Relaxed structures: In4GaAs2Sb3

One point defect at a time was put into In4GaAs2Sb3: In-on-As antisite (site 2 of 2); In vacancy (next to 1 As and 3 Sb). The perfect cell has 30 atoms. Its lattice was held, and the atoms relaxed.

In4GaAs2Sb3 (Cm), relaxed in r2SCAN (VASP):
{"group": "Cm", "cell": {"a": 7.715, "b": 4.454, "c": 18.374, "beta": 98.05}, "sites": [["As", "2a", 0.1493, 0.5, 0.9476], ["As", "2a", 0.253, 0, 0.7575], ["Ga", "2a", 0.3976, 0, 0.1947], ["In", "2a", 0.1011, 0.5, 0.8021], ["In", "2a", 0.2045, 0, 0.6128], ["In", "2a", 0.2997, 0.5, 0.3993], ["In", "2a", 0.4975, 0.5, 0.9923], ["Sb", "2a", 0.049, 0, 0.1488], ["Sb", "2a", 0.3515, 0.5, 0.554], ["Sb", "2a", 0.4469, 0, 0.3408]]}

In4GaAs2Sb3 (Cm), relaxed in PBEsol (VASP):
{"group": "Cm", "cell": {"a": 7.685, "b": 4.437, "c": 18.279, "beta": 98.06}, "sites": [["As", "2a", 0.1493, 0.5, 0.9478], ["As", "2a", 0.2527, 0, 0.7577], ["Ga", "2a", 0.3982, 0, 0.1946], ["In", "2a", 0.1007, 0.5, 0.802], ["In", "2a", 0.2042, 0, 0.6127], ["In", "2a", 0.2997, 0.5, 0.3993], ["In", "2a", 0.4975, 0.5, 0.9923], ["Sb", "2a", 0.0496, 0, 0.1488], ["Sb", "2a", 0.3513, 0.5, 0.5539], ["Sb", "2a", 0.4468, 0, 0.3408]]}

A neutral In-on-As antisite (site 2 of 2) in In4GaAs2Sb3 (Cm), 30-atom cell, relaxed in r2SCAN (VASP):
30
Lattice="6.6812 -3.8574 0 6.6812 3.8574 0 -2.2271 1.2858 18.1931" pbc="T T T"
In 4.444 -0.086 0.173
In 8.825 0.048 0.163
In 0.069 0.052 0.173
In 4.447 2.576 0.846
As 6.676 -1.279 0.918
As 8.9 2.572 0.918
In 6.687 -1.288 3.562
In 8.913 2.568 3.562
In 4.468 2.564 3.713
As 4.46 -2.559 4.407
As 2.219 1.274 4.407
As 6.708 1.27 4.415
In 4.462 -2.565 7.043
In 2.225 1.276 7.043
In 6.686 1.283 7.049
Sb 4.458 0.005 8.122
Sb 8.923 -0.008 8.105
Sb 6.679 3.852 8.122
In 0.001 0 10.943
In 4.454 -0.001 10.943
In 8.908 0 10.914
Sb 6.69 -1.283 11.996
Sb 4.447 2.576 11.995
Sb 8.91 2.563 11.996
Ga 6.691 -1.273 14.663
Ga 4.432 2.585 14.659
Ga 8.902 2.557 14.663
Sb 4.463 -2.56 15.485
Sb 2.222 1.272 15.485
Sb 6.66 1.298 15.481

A neutral In-on-As antisite (site 2 of 2) in In4GaAs2Sb3 (Cm), 30-atom cell, relaxed in PBEsol (VASP):
30
Lattice="6.6555 -3.8425 0 6.6555 3.8425 0 -2.2185 1.2808 18.0987" pbc="T T T"
In 4.426 -0.082 0.172
In 8.795 0.046 0.162
In 0.066 0.05 0.172
In 4.431 2.565 0.842
As 6.651 -1.274 0.904
As 8.865 2.562 0.904
In 2.222 -1.284 3.542
In 6.66 -1.283 3.542
In 4.451 2.553 3.684
As 4.441 -2.551 4.38
As 2.211 1.272 4.38
As 6.681 1.266 4.39
In 4.442 -2.555 7.006
In 2.215 1.273 7.006
In 6.659 1.279 7.015
Sb 4.438 0.006 8.08
Sb 8.888 -0.008 8.065
Sb 6.651 3.839 8.08
In 0.001 0 10.886
In 4.437 -0.001 10.886
In 8.874 0 10.861
Sb 6.663 -1.279 11.936
Sb 4.431 2.565 11.935
Sb 8.876 2.554 11.936
Ga 6.665 -1.272 14.593
Ga 8.871 2.549 14.593
Ga 4.42 2.572 14.591
Sb 4.445 -2.553 15.407
Sb 2.215 1.27 15.407
Sb 6.64 1.29 15.403

A neutral In vacancy (next to 1 As and 3 Sb) in In4GaAs2Sb3 (Cm), 30-atom cell, spin-polarized, relaxed in r2SCAN (VASP):
29
Lattice="6.6812 -3.8574 0 6.6812 3.8574 0 -2.2271 1.2858 18.1931" pbc="T T T"
In 0.003 -0.002 0.189
In 4.457 -0.002 0.189
In 8.911 -0.001 0.164
As 6.688 -1.281 1.01
As 4.459 2.569 1.008
As 8.907 2.563 1.01
In 6.688 -1.232 3.72
In 4.507 2.541 3.716
In 8.865 2.539 3.72
As 4.46 -2.576 4.488
As 2.234 1.282 4.488
As 6.685 1.284 4.659
In 2.227 1.287 7.185
In 11.135 1.285 7.185
Sb 4.887 0.245 7.95
Sb 8.467 0.255 7.943
Sb 6.686 3.36 7.95
In 4.471 0.013 10.76
In 8.878 0.017 10.756
In 6.678 3.836 10.76
Sb 2.239 -1.274 11.935
Sb 6.677 -1.302 11.935
Sb 4.43 2.585 11.929
Ga 2.238 -1.276 14.609
Ga 6.678 -1.3 14.609
Ga 4.438 2.581 14.603
Sb 4.452 -2.57 15.492
Sb 2.224 1.287 15.492
Sb 6.679 1.287 15.455

A neutral In vacancy (next to 1 As and 3 Sb) in In4GaAs2Sb3 (Cm), 30-atom cell, spin-polarized, relaxed in PBEsol (VASP):
29
Lattice="6.6555 -3.8425 0 6.6555 3.8425 0 -2.2185 1.2808 18.0987" pbc="T T T"
In 0.002 0.003 0.204
In 4.436 -0.003 0.204
In 8.878 -0.002 0.178
As 6.661 -1.27 1.028
As 4.446 2.556 1.025
As 8.867 2.551 1.028
In 6.659 -1.208 3.738
In 4.504 2.523 3.733
In 8.812 2.522 3.738
As 2.223 1.279 4.47
As 11.096 1.277 4.47
As 6.656 1.281 4.77
In 4.441 -2.564 7.162
In 2.222 1.279 7.162
Sb 4.938 0.281 7.849
Sb 8.375 0.288 7.841
Sb 6.663 3.268 7.849
In 4.463 0.023 10.662
In 8.839 0.02 10.656
In 6.649 3.809 10.662
Sb 2.239 -1.266 11.842
Sb 6.653 -1.306 11.842
Sb 4.406 2.58 11.849
Ga 2.228 -1.271 14.522
Ga 6.652 -1.294 14.522
Ga 4.419 2.572 14.533
Sb 4.434 -2.555 15.414
Sb 2.212 1.28 15.414
Sb 6.655 1.281 15.373
